Relaxed structures: Li2CO3

Films of Li2CO3 with (001) faces were cut to different thicknesses. Each has the bulk's composition, and bare surfaces. The in-plane lattice was held at the bulk's, and all atoms relaxed.

The (001) surface of Li2CO3 (C2/c), 5.6 Å film, relaxed in PBEsol (VASP):
12
Lattice="4.8652 0 0 -2.3058 4.2842 0 0 0 16.7442" pbc="T T F"
O 3.604 1.101 6.779
Li -0.579 2.829 6.806
O 1.238 3.158 6.983
C 1.889 4.269 7.008
O -1.698 4.259 7.286
Li 1.856 1.431 7.411
Li -1.481 4.158 9.333
O 2.073 1.331 9.458
C 3.351 1.32 9.736
O -0.863 2.431 9.761
Li 0.953 2.761 9.938
O 3.942 0.204 9.966

The (001) surface of Li2CO3 (C2/c), 8.4 Å film, relaxed in PBEsol (VASP):
18
Lattice="4.8652 0 0 -2.3058 4.2842 0 0 0 19.5369" pbc="T T F"
O 3.653 1.105 6.779
Li -0.53 2.833 6.793
O 1.293 3.157 6.923
C 1.936 4.269 6.993
O -1.657 4.257 7.306
Li 1.901 1.443 7.417
Li -1.427 4.117 9.311
O 2.153 1.282 9.446
C 3.413 1.29 9.768
O -0.794 2.393 9.768
O 4.002 0.178 10.091
Li 1.025 2.652 10.226
Li 4.264 0.031 12.12
O 1.257 2.516 12.231
C 1.87 1.401 12.543
O 1.196 0.309 12.614
Li -0.531 2.834 12.744
O 3.136 1.414 12.758

The (001) surface of Li2CO3 (C2/c), 11.2 Å film, relaxed in PBEsol (VASP):
24
Lattice="4.8652 0 0 -2.3058 4.2842 0 0 0 22.3296" pbc="T T F"
O 3.639 1.076 6.767
Li -0.543 2.804 6.793
O 1.28 3.129 6.923
C 1.922 4.241 6.987
O -1.671 4.231 7.302
Li 1.889 1.415 7.413
Li -1.432 4.078 9.3
O 2.153 1.242 9.439
O -0.789 2.35 9.732
C 3.412 1.253 9.759
O 4 0.144 10.109
Li 1.016 2.611 10.241
Li 4.345 0 12.089
O 1.361 2.466 12.22
O 1.284 0.26 12.598
C 1.949 1.357 12.571
O 3.208 1.369 12.89
Li -0.378 2.816 13.03
Li 3.472 1.196 14.917
O -0.139 2.664 15.027
C 1.133 2.654 15.342
O 1.775 3.766 15.407
Li -1.267 4.091 15.536
O 1.722 1.535 15.563
